Relaxed structures: RuGa

In RuGa, every Ga atom was replaced by Al or Hf. Each began in the structure of RuGa, and the atoms and the lattice relaxed within its symmetry.

RuGa (Pm-3m), relaxed in rev-vdW-DF2 (CP2K):
{"group": "Pm-3m", "cell": {"a": 3.028}, "sites": [["Ga", "1a", 0, 0, 0], ["Ru", "1b", 0.5, 0.5, 0.5]]}

RuAl (Pm-3m), relaxed in rev-vdW-DF2 (CP2K):
{"group": "Pm-3m", "cell": {"a": 3.002}, "sites": [["Al", "1a", 0, 0, 0], ["Ru", "1b", 0.5, 0.5, 0.5]]}

RuHf (Pm-3m), relaxed in rev-vdW-DF2 (CP2K):
{"group": "Pm-3m", "cell": {"a": 3.231}, "sites": [["Hf", "1a", 0, 0, 0], ["Ru", "1b", 0.5, 0.5, 0.5]]}

RuAl (Pm-3m), held on the lattice of RuGa, relaxed in r2SCAN (VASP):
{"group": "Pm-3m", "cell": {"a": 3.0}, "sites": [["Al", "1a", 0, 0, 0], ["Ru", "1b", 0.5, 0.5, 0.5]]}

RuAl (Pm-3m), held on the lattice of RuGa, relaxed in PBEsol (VASP):
{"group": "Pm-3m", "cell": {"a": 2.99}, "sites": [["Al", "1a", 0, 0, 0], ["Ru", "1b", 0.5, 0.5, 0.5]]}

RuAl (Pm-3m), held on the lattice of RuGa, relaxed in LDA (GPAW):
{"group": "Pm-3m", "cell": {"a": 2.968}, "sites": [["Al", "1a", 0, 0, 0], ["Ru", "1b", 0.5, 0.5, 0.5]]}

RuAl (Pm-3m), held on the lattice of RuGa, relaxed in LAK (VASP):
{"group": "Pm-3m", "cell": {"a": 3.048}, "sites": [["Al", "1a", 0, 0, 0], ["Ru", "1b", 0.5, 0.5, 0.5]]}

RuAl (Pm-3m), held on the lattice of RuGa, relaxed in rev-vdW-DF2 (CP2K):
{"group": "Pm-3m", "cell": {"a": 3.028}, "sites": [["Al", "1a", 0, 0, 0], ["Ru", "1b", 0.5, 0.5, 0.5]]}
